Relaxed structures: WVS4

In WVS4, one V atom in 4 was replaced by Cr, Fe or Ta. All runs used one cell of 24 atoms, in which the atoms and the lattice relaxed.

WVS4 (P-6m2), spin-polarized, relaxed in rev-vdW-DF2 (VASP):
{"group": "P-6m2", "cell": {"a": 3.166, "c": 12.096}, "sites": [["S", "2g", 0, 0, 0.3696], ["S", "2h", "1/3", "2/3", 0.1224], ["V", "1a", 0, 0, 0], ["W", "1d", "1/3", "2/3", 0.5]]}

Fe substituting for V in WVS4 (P-6m2), 1 in 4, spin-polarized, relaxed in rev-vdW-DF2 (VASP):
{"group": "P-6m2", "cell": {"a": 6.29, "c": 12.099}, "sites": [["Fe", "1a", 0, 0, 0], ["S", "2g", 0, 0, 0.369], ["S", "2i", "2/3", "1/3", 0.1233], ["S", "6n", 0, 0.5, 0.369], ["S", "6n", 0.1638, 0.3277, 0.1192], ["V", "3j", 0.5016, 0.0031, 0], ["W", "1f", "2/3", "1/3", 0.5], ["W", "3k", 0.1666, 0.3332, 0.5]]}

Ta substituting for V in WVS4 (P-6m2), 1 in 4, spin-polarized, relaxed in rev-vdW-DF2 (VASP):
{"group": "P-6m2", "cell": {"a": 6.375, "c": 12.153}, "sites": [["S", "2g", 0, 0, 0.3709], ["S", "2i", "2/3", "1/3", 0.1208], ["S", "6n", 0.1715, 0.3431, 0.1254], ["S", "6n", 0.5001, 0.0001, 0.3709], ["Ta", "1a", 0, 0, 0], ["V", "3j", 0.0011, 0.5006, 0], ["W", "1f", "2/3", "1/3", 0.5], ["W", "3k", 0.1667, 0.3334, 0.5]]}
